Relaxed structures: TaNbC2

One point defect at a time was put into TaNbC2: Ta-on-Nb antisite; Ta vacancy. The perfect cell has 36 atoms. Its lattice was held, and the atoms relaxed.

A neutral Ta-on-Nb antisite in TaNbC2 (P3m1), 36-atom cell, relaxed in PBEsol (VASP):
{"group": "R3m", "cell": {"a": 9.08, "c": 17.153}, "sites": [["C", "9b", 0.1107, 0.2214, 0.0277], ["C", "9b", 0.1107, 0.2215, 0.1945], ["C", "9b", 0.1108, 0.5554, 0.528], ["C", "9b", 0.1108, 0.5554, 0.3608], ["C", "9b", 0.111, 0.5555, 0.0273], ["C", "9b", 0.1111, 0.2221, 0.5282], ["Nb", "3a", 0, 0, 0.4445], ["Nb", "3a", 0, 0, 0.7777], ["Nb", "18c", 0.0004, 0.3335, 0.4445], ["Ta", "3a", 0, 0, 0.1112], ["Ta", "3a", 0, 0, 0.2779], ["Ta", "3a", 0, 0, 0.6111], ["Ta", "3a", 0, 0, 0.9444], ["Ta", "18c", 0.0001, 0.3334, 0.9445]]}

A neutral Ta vacancy in TaNbC2 (P3m1), 36-atom cell, relaxed in PBEsol (VASP):
{"group": "R3m", "cell": {"a": 9.08, "c": 17.153}, "sites": [["C", "9b", 0.0872, 0.5436, 0.0321], ["C", "9b", 0.0876, 0.5438, 0.8586], ["C", "9b", 0.1097, 0.2194, 0.0284], ["C", "9b", 0.1097, 0.2195, 0.8635], ["C", "9b", 0.1111, 0.5555, 0.3577], ["C", "9b", 0.1111, 0.2221, 0.5268], ["Nb", "3a", 0, 0, 0.1202], ["Nb", "3a", 0, 0, 0.436], ["Nb", "3a", 0, 0, 0.7794], ["Nb", "18c", 0.0054, 0.3362, 0.7774], ["Ta", "3a", 0, 0, 0.6084], ["Ta", "3a", 0, 0, 0.9484], ["Ta", "18c", 0.0009, 0.3403, 0.9441]]}
